Computed properties of Sr3Ca5 (R-3m)

The starting structure is a calculated one from the Alexandria database (agm005534578).

How was it computed?
We optimised the atoms and lattice with plane-wave r2SCAN in our DFT code, keeping the symmetry. We then ran the hybrid HSE06 (our DFT code) on the result. For comparison we relaxed it with PBEsol (our DFT code) and the machine-learned potential MACE-MPA-0.

Computing times, on virtual CPUs of a shared AMD EPYC server
Method | k-points | One run
r2SCAN (our DFT code) | 10×10×10 | 2.4 min on 2 CPUs
r2SCAN (VASP) | 10×10×10 | not given
PBEsol (our DFT code) | 10×10×10 | 75 s on 2 CPUs
TM (VASP) | 10×10×10 | not given
r2SCAN+SOC (our DFT code) | 10×10×10 | 61 s on 16 CPUs
HSE06 (our DFT code) | 10×10×10 | 2 min on 16 CPUs
MACE-MPA-0 | n/a | under 1 s on 1 CPU
One run is the wall time to compute the 8-atom cell from scratch, at fixed geometry with those k-points, plus any analysis of its bands, orbitals and charges, which differs between methods.

HSE06 tends to make a metal's bands too wide and its moments too large, so a GGA is often nearer to measurement. The density of states is a broadened average over interpolated bands, and can be 20% or more from the value at the Fermi level itself.

What does the calculation predict?
Property | r2SCAN | HSE06 | PBEsol | MACE-MPA-0
Formation energy (eV/atom) | 0.021 | n/a | 0.018 | 0.019
Volume per atom (Å³) | 47.85 | n/a | 44.61 | 47.08
Bulk modulus (GPa) | n/a | n/a | 15 | 15
Density of states at E_F (states/eV per atom) | 1.14 | 0.96 | 1.21 | n/a
Shear modulus (GPa) | n/a | n/a | 8 | 5
Debye temperature from elasticity (K) | n/a | n/a | 177 | 146
Highest phonon at Γ (cm⁻¹) | n/a | n/a | 154 | 144

It has no band gap in r2SCAN. It has none in HSE06 either.

What is known of its stability?
At 0 K, PBEsol finds no imaginary vibration at the zone centre. In r2SCAN it is unstable against its elements.

Where are the atoms?
data_Sr3Ca5
_symmetry_space_group_name_H-M 'R-3m'
_symmetry_Int_Tables_number 166
_cell_length_a 4.073
_cell_length_b 4.073
_cell_length_c 79.925
_cell_angle_alpha 90
_cell_angle_beta 90
_cell_angle_gamma 120
loop_
_atom_site_label
_atom_site_fract_x
_atom_site_fract_y
_atom_site_fract_z
Ca1 0 0 0.5
Ca2 0 0 0.1269
Ca3 0 0 0.2462
Sr1 0 0 0
Sr2 0 0 0.3782